Relaxed structures: MgZn4O5

Biaxial strain was applied to MgZn4O5 in the (100) plane. Positive strain is tensile. Indices refer to the conventional cell of the ordered crystal (I-4m2). On the cubic axes of the simpler crystal in which Mg and Zn aren't told apart, (100) is of the type {110}. The atoms and the rest of the lattice relaxed, so that the only stress is the imposed one.

MgZn4O5 (I-4m2), relaxed in PBE (VASP):
{"group": "I-4m2", "cell": {"a": 3.278, "c": 22.985}, "sites": [["Mg", "2b", 0, 0, 0.5], ["O", "2c", 0, 0.5, 0.25], ["O", "4f", 0, 0.5, 0.0487], ["O", "4f", 0, 0.5, 0.6495], ["Zn", "4e", 0, 0, 0.0992], ["Zn", "4e", 0, 0, 0.3002]]}

MgZn4O5 (I-4m2), -1.5% biaxial strain in the (100) plane, relaxed in PBE (VASP):
{"group": "Imm2", "cell": {"a": 3.228, "b": 3.323, "c": 22.64}, "sites": [["Mg", "2b", 0, 0.5, 0.5005], ["O", "2a", 0, 0, 0.1488], ["O", "2a", 0, 0, 0.3498], ["O", "2a", 0, 0, 0.5479], ["O", "2a", 0, 0, 0.7493], ["O", "2a", 0, 0, 0.9507], ["Zn", "2b", 0, 0.5, 0.0998], ["Zn", "2b", 0, 0.5, 0.301], ["Zn", "2b", 0, 0.5, 0.7005], ["Zn", "2b", 0, 0.5, 0.9015]]}

MgZn4O5 (I-4m2), -3% biaxial strain in the (100) plane, relaxed in PBE (VASP):
{"group": "Imm2", "cell": {"a": 3.179, "b": 3.371, "c": 22.295}, "sites": [["Mg", "2a", 0, 0, 0.5012], ["O", "2b", 0, 0.5, 0.148], ["O", "2b", 0, 0.5, 0.3491], ["O", "2b", 0, 0.5, 0.5471], ["O", "2b", 0, 0.5, 0.7485], ["O", "2b", 0, 0.5, 0.9501], ["Zn", "2a", 0, 0, 0.1005], ["Zn", "2a", 0, 0, 0.3018], ["Zn", "2a", 0, 0, 0.7012], ["Zn", "2a", 0, 0, 0.9024]]}

MgZn4O5 (I-4m2), -4.5% biaxial strain in the (100) plane, relaxed in PBE (VASP):
{"group": "Imm2", "cell": {"a": 3.13, "b": 3.422, "c": 21.95}, "sites": [["Mg", "2a", 0, 0, 0.502], ["O", "2b", 0, 0.5, 0.147], ["O", "2b", 0, 0.5, 0.3482], ["O", "2b", 0, 0.5, 0.5462], ["O", "2b", 0, 0.5, 0.7476], ["O", "2b", 0, 0.5, 0.9493], ["Zn", "2a", 0, 0, 0.1013], ["Zn", "2a", 0, 0, 0.3028], ["Zn", "2a", 0, 0, 0.7021], ["Zn", "2a", 0, 0, 0.9034]]}

MgZn4O5 (I-4m2), -4.5% biaxial strain in the (100) plane, other dimensions held, relaxed in PBE (VASP):
{"group": "Imm2", "cell": {"a": 3.13, "b": 3.278, "c": 21.95}, "sites": [["Mg", "2b", 0, 0.5, 0.501], ["O", "2a", 0, 0, 0.148], ["O", "2a", 0, 0, 0.3494], ["O", "2a", 0, 0, 0.547], ["O", "2a", 0, 0, 0.7487], ["O", "2a", 0, 0, 0.9504], ["Zn", "2b", 0, 0.5, 0.1002], ["Zn", "2b", 0, 0.5, 0.3017], ["Zn", "2b", 0, 0.5, 0.701], ["Zn", "2b", 0, 0.5, 0.9025]]}
